Crystal record: LiAu2CuSe2 (P-6m2)

LiAu2CuSe2 was modelled from LiAg2CuSe2 (P-6m2; itself made from KCuSe by substitution) by replacing Ag by Au.

How was it computed?
PBEsol: plane-wave DFT (Quantum ESPRESSO), gave the structure
PET-OMAD-S: machine-learned potential, relaxed for itself
PBE: plane-wave DFT (VASP), relaxed for itself

Computing times, on virtual CPUs of a shared Intel Xeon (Granite Rapids) server
Method | k-points | One run
PBEsol (Quantum ESPRESSO) | 10×10×6 | not given
PBE (VASP) | 10×10×6 | not given
r2SCAN (our DFT code) | 10×10×6 | 2.2 min on 2 CPUs
HSEsol (our DFT code) | 6×6×4 | 1.8 min on 6 CPUs
PET-OMAD-S | n/a | under 1 s on 1 CPU
One run is the wall time to compute the 6-atom cell from scratch, at fixed geometry with those k-points, plus any analysis of its bands, orbitals and charges, which differs between methods.

A machine-learned potential finds that this structure, once disturbed, distorts and gains at least 201 meV per atom. The density of states is a broadened average over interpolated bands, and can be 20% or more from the value at the Fermi level itself. The orbitals' densities at the program's own Fermi level add up to more than the PBEsol density of states. Two such values in three are over 10% too low, and some by half.

Where are the atoms?
Hexagonal, P-6m2 (No. 187), with a = 4.540 Å, c = 5.499 Å
Li 1b (0, 0, 1/2)
Cu 1c (1/3, 2/3, 0)
Se 1a (0, 0, 0), 1d (1/3, 2/3, 1/2)
Au 2i (2/3, 1/3, 0.249)

What does the calculation predict?
Method | Formation energy (eV/atom) | Volume per atom (Å³) | Density of states at E_F (states/eV per atom)
PBEsol | −0.110 | 16.36 | 0.17
PET-OMAD-S | −0.093 | 16.44 | n/a
PBE | −0.116 | 17.38 | 0.17

It has no band gap in PBEsol.

What is known of its stability?
At 0 K, PET-OMAD-S finds it unstable, with imaginary vibration at the zone centre (down to 68i cm⁻¹).